Monoclinic Na2Cu2TiTe4 from first principles

Na2Cu2TiTe4 was built from Na2Cu2ZrS4 (C2/m) by replacing S by Te, then replacing Zr by Ti.

Method
We optimised the atoms and lattice with plane-wave r2SCAN in our DFT code, keeping the symmetry. For comparison we relaxed it with the hybrid HSE06 (our DFT code) and PBEsol (our DFT code).

Computing times, on virtual CPUs of a shared AMD EPYC server
Method | k-points | One run
r2SCAN (our DFT code) | 8×5×8 | 2.2 min on 1 CPU
PBEsol (our DFT code) | 8×5×8 | 94 s on 1 CPU
HSE06 (our DFT code) | 8×5×8 | 63 s on 12 CPUs
One run is the wall time to compute the 9-atom cell from scratch, at fixed geometry with those k-points, plus any analysis of its bands, orbitals and charges, which differs between methods.

HSE06 tends to make a metal's bands too wide and its moments too large, so a GGA is often nearer to measurement. The density of states is a broadened average over interpolated bands, and can be 20% or more from the value at the Fermi level itself.

Structure
The crystal is monoclinic (C2/m). Its primitive cell in JSON:
{"lattice_angstrom": [[0.0, 4.0284, 0.0], [-3.0346, 0.0, 7.2932], [7.6051, -2.0142, -0.0543]], "species": ["Na", "Na", "Te", "Te", "Te", "Te", "Cu", "Cu", "Ti"], "fractional": [[0.133, 0.5708, 0.2661], [0.867, 0.4292, 0.7339], [0.2004, 0.2044, 0.4008], [0.7996, 0.7956, 0.5992], [0.4875, 0.2397, 0.975], [0.5125, 0.7603, 0.025], [0.3084, 0.0114, 0.6169], [0.6916, 0.9886, 0.3831], [0.0, 0.0, 0.0]]}

Stability
At 0 K, r2SCAN finds a vibration that is very soft or unstable, though PBEsol finds no imaginary vibration at the zone centre.

Properties
Property | r2SCAN | HSE06 | PBEsol
Formation energy (eV/atom) | −0.680 | −0.693 | −0.549
Volume per atom (Å³) | 24.75 | 24.84 | 23.82
Bulk modulus (GPa) | n/a | n/a | 37
Density of states at E_F (states/eV per atom) | 0.21 | 0.10 | 0.30
Shear modulus (GPa) | n/a | n/a | 13

It has no band gap in r2SCAN, and the states at the Fermi level are mainly Ti d and Te p. It has none in HSE06 either. Local-orbital PBEsol in the program CP2K has no result, as its relaxation didn't settle in 14 steps.